Relaxed structures: ZrTaRu

In ZrTaRu, every Ta atom was replaced by Ti, Mo or Hf. Each began in the structure of ZrTaRu, and the atoms and the lattice relaxed within its symmetry.

ZrTaRu (I4mm), relaxed in SOGGA (VASP):
{"group": "I4mm", "cell": {"a": 3.178, "c": 10.204}, "sites": [["Ru", "2a", 0, 0, 0.3331], ["Ta", "2a", 0, 0, 0.6853], ["Zr", "2a", 0, 0, 0.9995]]}

ZrTaRu (I4mm), relaxed in r2SCAN+SOC (our DFT code):
{"group": "I4mm", "cell": {"a": 3.201, "c": 10.349}, "sites": [["Ru", "2a", 0, 0, 0.3322], ["Ta", "2a", 0, 0, 0.6861], ["Zr", "2a", 0, 0, 0.9996]]}

ZrTiRu (I4mm), relaxed in PBEsol (our DFT code):
{"group": "I4mm", "cell": {"a": 3.15, "c": 10.043}, "sites": [["Ru", "2a", 0, 0, 0.3302], ["Ti", "2a", 0, 0, 0.6892], ["Zr", "2a", 0, 0, 0.9985]]}

ZrTiRu (I4mm), relaxed in SOGGA (VASP):
{"group": "I4mm", "cell": {"a": 3.143, "c": 10.013}, "sites": [["Ru", "2a", 0, 0, 0.3303], ["Ti", "2a", 0, 0, 0.689], ["Zr", "2a", 0, 0, 0.9985]]}

ZrTiRu (I4mm), relaxed in r2SCAN+SOC (our DFT code):
{"group": "I4mm", "cell": {"a": 3.175, "c": 10.17}, "sites": [["Ru", "2a", 0, 0, 0.33], ["Ti", "2a", 0, 0, 0.6901], ["Zr", "2a", 0, 0, 0.9978]]}

ZrMoRu (I4mm), relaxed in PBEsol (our DFT code):
{"group": "I4mm", "cell": {"a": 3.201, "c": 9.639}, "sites": [["Mo", "2a", 0, 0, 0.6799], ["Ru", "2a", 0, 0, 0.334], ["Zr", "2a", 0, 0, 0.004]]}

ZrMoRu (I4mm), relaxed in SOGGA (VASP):
{"group": "I4mm", "cell": {"a": 3.193, "c": 9.622}, "sites": [["Mo", "2a", 0, 0, 0.68], ["Ru", "2a", 0, 0, 0.334], ["Zr", "2a", 0, 0, 0.004]]}

ZrMoRu (I4mm), relaxed in r2SCAN+SOC (our DFT code):
{"group": "I4mm", "cell": {"a": 3.22, "c": 9.766}, "sites": [["Mo", "2a", 0, 0, 0.6806], ["Ru", "2a", 0, 0, 0.3333], ["Zr", "2a", 0, 0, 0.004]]}

ZrHfRu (I4mm), relaxed in PBEsol (our DFT code):
{"group": "I4mm", "cell": {"a": 3.241, "c": 10.408}, "sites": [["Hf", "2a", 0, 0, 0.6876], ["Ru", "2a", 0, 0, 0.3372], ["Zr", "2a", 0, 0, 0.9931]]}

ZrHfRu (I4mm), relaxed in SOGGA (VASP):
{"group": "I4mm", "cell": {"a": 3.232, "c": 10.376}, "sites": [["Hf", "2a", 0, 0, 0.6878], ["Ru", "2a", 0, 0, 0.3368], ["Zr", "2a", 0, 0, 0.9933]]}

ZrHfRu (I4mm), relaxed in r2SCAN+SOC (our DFT code):
{"group": "I4mm", "cell": {"a": 3.264, "c": 10.544}, "sites": [["Hf", "2a", 0, 0, 0.6884], ["Ru", "2a", 0, 0, 0.3368], ["Zr", "2a", 0, 0, 0.9927]]}

ZrMoRu (I4mm), held on the lattice of ZrTaRu, relaxed in r2SCAN (our DFT code):
{"group": "I4mm", "cell": {"a": 3.202, "c": 10.351}, "sites": [["Mo", "2a", 0, 0, 0.6843], ["Ru", "2a", 0, 0, 0.3301], ["Zr", "2a", 0, 0, 0.0035]]}

ZrMoRu (I4mm), held on the lattice of ZrTaRu, relaxed in PBEsol (our DFT code):
{"group": "I4mm", "cell": {"a": 3.183, "c": 10.23}, "sites": [["Mo", "2a", 0, 0, 0.6842], ["Ru", "2a", 0, 0, 0.3302], ["Zr", "2a", 0, 0, 0.0035]]}

ZrMoRu (I4mm), held on the lattice of ZrTaRu, relaxed in SOGGA (VASP):
{"group": "I4mm", "cell": {"a": 3.177, "c": 10.206}, "sites": [["Mo", "2a", 0, 0, 0.6843], ["Ru", "2a", 0, 0, 0.3302], ["Zr", "2a", 0, 0, 0.0034]]}

ZrMoRu (I4mm), held on the lattice of ZrTaRu, relaxed in r2SCAN+SOC (our DFT code):
{"group": "I4mm", "cell": {"a": 3.201, "c": 10.349}, "sites": [["Mo", "2a", 0, 0, 0.6842], ["Ru", "2a", 0, 0, 0.3302], ["Zr", "2a", 0, 0, 0.0036]]}
